Relaxed structures: WMoO6

Biaxial strain was applied to WMoO6 in the (001) plane. Positive strain is tensile. Indices refer to the conventional cell of the ordered crystal (Pm). The atoms and the rest of the lattice relaxed, so that the only stress is the imposed one.

WMoO6 (Pm), -2% biaxial strain in the (001) plane, relaxed in rev-vdW-DF2 (VASP):
{"group": "Pm", "cell": {"a": 3.765, "b": 3.665, "c": 7.528, "beta": 103.15}, "sites": [["Mo", "1a", 0.6392, 0, 0.7106], ["O", "1a", 0.0878, 0, 0.6683], ["O", "1a", 0.4405, 0, 0.3685], ["O", "1a", 0.723, 0, 0.9391], ["O", "1b", 0.278, 0.5, 0.0584], ["O", "1b", 0.549, 0.5, 0.6313], ["O", "1b", 0.9077, 0.5, 0.332], ["W", "1b", 0.3748, 0.5, 0.2918]]}

WMoO6 (Pm), -1% biaxial strain in the (001) plane, relaxed in rev-vdW-DF2 (VASP):
{"group": "Pm", "cell": {"a": 3.803, "b": 3.702, "c": 7.406, "beta": 103.33}, "sites": [["Mo", "1a", 0.644, 0, 0.7094], ["O", "1a", 0.0889, 0, 0.67], ["O", "1a", 0.4403, 0, 0.3675], ["O", "1a", 0.7234, 0, 0.9418], ["O", "1b", 0.2766, 0.5, 0.0558], ["O", "1b", 0.551, 0.5, 0.6317], ["O", "1b", 0.9063, 0.5, 0.3306], ["W", "1b", 0.3695, 0.5, 0.2933]]}

WMoO6 (Pm), +1% biaxial strain in the (001) plane, relaxed in rev-vdW-DF2 (VASP):
{"group": "Pm", "cell": {"a": 3.88, "b": 3.777, "c": 7.19, "beta": 103.83}, "sites": [["Mo", "1a", 0.6546, 0, 0.7076], ["O", "1a", 0.0911, 0, 0.673], ["O", "1a", 0.4365, 0, 0.3653], ["O", "1a", 0.7254, 0, 0.9472], ["O", "1b", 0.2737, 0.5, 0.0504], ["O", "1b", 0.5575, 0.5, 0.6327], ["O", "1b", 0.9041, 0.5, 0.3283], ["W", "1b", 0.357, 0.5, 0.2955]]}

WMoO6 (Pm), +2% biaxial strain in the (001) plane, relaxed in rev-vdW-DF2 (VASP):
{"group": "Pm", "cell": {"a": 3.919, "b": 3.814, "c": 7.101, "beta": 104.08}, "sites": [["Mo", "1a", 0.6597, 0, 0.7064], ["O", "1a", 0.0917, 0, 0.6741], ["O", "1a", 0.4335, 0, 0.3648], ["O", "1a", 0.726, 0, 0.9491], ["O", "1b", 0.2731, 0.5, 0.0484], ["O", "1b", 0.5613, 0.5, 0.6329], ["O", "1b", 0.9037, 0.5, 0.3275], ["W", "1b", 0.3511, 0.5, 0.2968]]}

WMoO6 (Pm), +2% biaxial strain in the (001) plane, other dimensions held, relaxed in rev-vdW-DF2 (VASP):
{"group": "Pm", "cell": {"a": 3.919, "b": 3.814, "c": 7.3, "beta": 103.83}, "sites": [["Mo", "1a", 0.657, 0, 0.7017], ["O", "1a", 0.0898, 0, 0.6704], ["O", "1a", 0.435, 0, 0.368], ["O", "1a", 0.7215, 0, 0.9375], ["O", "1b", 0.2772, 0.5, 0.0599], ["O", "1b", 0.5599, 0.5, 0.6299], ["O", "1b", 0.9057, 0.5, 0.3313], ["W", "1b", 0.3539, 0.5, 0.3012]]}
